Computed properties of TeMoN2Br2 (P-6m2)

TeMoN2Br2 was modelled from WMoN2Cl2 (P-6m2; itself made from MoS2 by substitution) by replacing Cl by Br, then replacing W by Te.

Method
PBE: plane-wave DFT (VASP), gave the structure
LAK: meta-GGA DFT (VASP), at the PBE geometry
LDA: plane-wave DFT (ABINIT), at the PBE geometry

Computing times, on virtual CPUs of a shared server
Method | k-points | One run
PBE (VASP) | 13×13×3 | not given
LDA (ABINIT) | 13×13×3 | 19 min on 6 CPUs
LAK (VASP) | 13×13×3 | not given
One run is the wall time to compute the 6-atom cell from scratch, at fixed geometry with those k-points, plus any analysis of its bands, orbitals and charges, which differs between methods.

A machine-learned potential finds that this structure, once disturbed, distorts and gains at least 264 meV per atom. The density of states is a broadened average over interpolated bands, and can be 20% or more from the value at the Fermi level itself. The formation energy's elemental references include the Br2 molecule. The spins were started parallel, and another order may lie lower.

Structure
data_TeMoN2Br2
_symmetry_space_group_name_H-M 'P-6m2'
_symmetry_Int_Tables_number 187
_cell_length_a 3.438
_cell_length_b 3.438
_cell_length_c 10.991
_cell_angle_alpha 90
_cell_angle_beta 90
_cell_angle_gamma 120
loop_
_atom_site_label
_atom_site_fract_x
_atom_site_fract_y
_atom_site_fract_z
N1 0.3333 0.6667 0.0653
Br1 0.6667 0.3333 0.2859
Mo1 0.6667 0.3333 0
Te1 0.3333 0.6667 0.5

Properties
Property | PBE | LAK | LDA
Formation energy (eV/atom) | 0.294 | n/a | n/a
Spin moment per atom (μB) | 0.06 | 0.10 | 0.00
Volume per atom (Å³) | 18.75 | n/a | n/a
Density of states at E_F (states/eV per atom) | 0.44 | 0.30 | 0.48

It has no band gap in PBE, and the states at the Fermi level are mainly Mo d and Te p. With 18×18×4 k-points in place of 13×13×3, PBE gives a spin moment per atom of 0.00 μB and a density of states at E_F of 0.52 states/eV per atom. The machine-learned potential MACE-MPA-0 has no result, as it relaxes the crystal to another structure.

Stability
In PBE it is unstable against its elements.